Trigonal HfNiSi4 from first principles

HfNiSi4 was modelled from TiNiSi4 (R-3m; itself made from NiSi2 by substitution) by replacing Ti by Hf.

Method
PBEsol: plane-wave DFT (VASP), gave the structure
PET-OMat-S: machine-learned potential, relaxed for itself

Computing times, on virtual CPUs of a shared server
Method | k-points | One run
PBEsol (VASP) | 11×11×11 | 5.6 min on 2 CPUs
SCAN (VASP) | 11×11×11 | 34 min on 2 CPUs
PET-OMat-S | n/a | under 1 s on 1 CPU
One run is the wall time to compute the 6-atom cell from scratch, at fixed geometry with those k-points, plus any analysis of its bands, orbitals and charges, which differs between methods.

The density of states is a broadened average over interpolated bands, and can be 20% or more from the value at the Fermi level itself. The properties listed below are for a state with no moment on Ni.

Properties
Property | PBEsol | PET-OMat-S
Formation energy (eV/atom) | −0.428 | −0.351
Volume per atom (Å³) | 15.24 | 15.67
Bulk modulus (GPa) | n/a | 132
Density of states at E_F (states/eV per atom) | 0.32 | n/a

It has no band gap in PBEsol.

Stability
At 0 K, PET-OMat-S finds no imaginary vibration in a supercell of 24 atoms.

Structure
{"space_group": "R-3m (No. 166, hexagonal axes)", "abc_angstrom": [3.67, 3.67, 23.516], "angles": [90, 90, 120], "sites": [["Si", "6c", 0, 0, 0.0965], ["Si", "6c", 0, 0, 0.3776], ["Hf", "3b", 0, 0, 0.5], ["Ni", "3a", 0, 0, 0]]}